Relaxed structures: YAgPb

Films of YAgPb with (10-10) faces were cut to different thicknesses. Each has the bulk's composition, and bare surfaces. Indices refer to the conventional cell of the ordered crystal (P-62m). The in-plane lattice was held at the bulk's, and all atoms relaxed.

YAgPb (P-62m), relaxed in PBE (Quantum ESPRESSO):
{"group": "P-62m", "cell": {"a": 7.557, "c": 4.569}, "sites": [["Ag", "3f", 0, 0.2461, 0], ["Pb", "1b", 0, 0, 0.5], ["Pb", "2c", "1/3", "2/3", 0], ["Y", "3g", 0, 0.5719, 0.5]]}

The (10-10) surface of YAgPb (P-62m), 6.5 Å film, relaxed in PBE (Quantum ESPRESSO):
9
Lattice="7.5571 0 0 0 4.5694 0 0 0 18.6002" pbc="T T F"
Y 5.469 2.285 6.791
Pb 7.528 0 6.893
Ag 2.764 0 7.717
Ag 5.739 0 9.3
Y 0.55 2.285 9.3
Pb 3.755 2.285 9.3
Ag 2.764 0 10.883
Pb 7.528 0 11.707
Y 5.469 2.285 11.809

The (10-10) surface of YAgPb (P-62m), 13.1 Å film, relaxed in PBE (Quantum ESPRESSO):
18
Lattice="7.5571 0 0 0 4.5694 0 0 0 25.1419" pbc="T T F"
Pb 7.455 0 6.786
Y 5.343 2.285 6.813
Ag 2.646 0 7.922
Y 0.545 2.285 9.08
Ag 5.673 0 9.175
Pb 3.771 2.285 9.446
Ag 2.984 0 11.069
Pb 0.082 0 11.341
Y 5.508 2.285 12.161
Y 1.73 2.285 12.981
Pb 3.861 0 13.801
Ag 6.762 0 14.072
Pb 7.549 2.285 15.696
Ag 1.894 0 15.967
Y 4.324 2.285 16.062
Ag 6.424 0 17.219
Y 1.565 2.285 18.329
Pb 3.676 0 18.356

The (10-10) surface of YAgPb (P-62m), 19.6 Å film, relaxed in PBE (Quantum ESPRESSO):
27
Lattice="7.5571 0 0 0 4.5694 0 0 0 31.6836" pbc="T T F"
Pb 7.434 0 6.788
Y 5.342 2.285 6.793
Ag 2.596 0 7.916
Y 0.527 2.285 9.105
Ag 5.674 0 9.193
Pb 3.756 2.285 9.399
Ag 2.899 0 10.995
Pb 0.038 0 11.394
Y 5.474 2.285 12.112
Y 1.664 2.285 13.01
Pb 3.843 0 13.69
Ag 6.725 0 14.181
Ag 1.892 0 15.842
Pb 0.043 2.285 15.842
Y 4.366 2.285 15.842
Ag 6.725 0 17.503
Pb 3.843 0 17.994
Y 1.664 2.285 18.674
Y 5.474 2.285 19.572
Pb 0.038 0 20.29
Ag 2.899 0 20.689
Pb 3.756 2.285 22.285
Ag 5.674 0 22.491
Y 0.527 2.285 22.578
Ag 2.596 0 23.767
Pb 7.434 0 24.896
Y 5.342 2.285 24.891
